Relaxed structures: W7Mo

One point defect at a time was put into W7Mo: Mo vacancy; W vacancy (next to 8 W). The perfect cell has 32 atoms. Its lattice was held, and the atoms relaxed.

A neutral Mo vacancy in W7Mo (Im-3m), 32-atom cell, relaxed in r2SCAN:
{"group": "Fm-3m", "cell": {"a": 12.666}, "sites": [["Mo", "4b", 0, 0, 0.5], ["Mo", "8c", 0.25, 0.25, 0.25], ["W", "24d", 0, 0.25, 0.25], ["W", "24e", 0, 0, 0.2478], ["W", "32f", 0.124, 0.124, 0.124], ["W", "32f", 0.1248, 0.1248, 0.3752]]}

A neutral Mo vacancy in W7Mo (Im-3m), 32-atom cell, relaxed in PBEsol:
{"group": "Fm-3m", "cell": {"a": 12.607}, "sites": [["Mo", "4b", 0, 0, 0.5], ["Mo", "8c", 0.25, 0.25, 0.25], ["W", "24d", 0, 0.25, 0.25], ["W", "24e", 0, 0, 0.2479], ["W", "32f", 0.124, 0.124, 0.124], ["W", "32f", 0.1247, 0.1247, 0.3753]]}

A neutral W vacancy (next to 8 W) in W7Mo (Im-3m), 32-atom cell, relaxed in r2SCAN:
{"group": "I4/mmm", "cell": {"a": 8.956, "c": 12.666}, "sites": [["Mo", "4c", 0, 0.5, 0], ["Mo", "4e", 0, 0, 0.252], ["W", "2a", 0, 0, 0], ["W", "4d", 0, 0.5, 0.25], ["W", "8f", 0.25, 0.25, 0.25], ["W", "8h", 0.248, 0.248, 0.5], ["W", "16n", 0, 0.2477, 0.3761], ["W", "16n", 0, 0.2497, 0.1248]]}

A neutral W vacancy (next to 8 W) in W7Mo (Im-3m), 32-atom cell, relaxed in PBEsol:
{"group": "I4/mmm", "cell": {"a": 8.914, "c": 12.607}, "sites": [["Mo", "4c", 0, 0.5, 0], ["Mo", "4e", 0, 0, 0.2519], ["W", "2a", 0, 0, 0], ["W", "4d", 0, 0.5, 0.25], ["W", "8f", 0.25, 0.25, 0.25], ["W", "8h", 0.248, 0.248, 0.5], ["W", "16n", 0, 0.2476, 0.3761], ["W", "16n", 0, 0.2495, 0.1247]]}
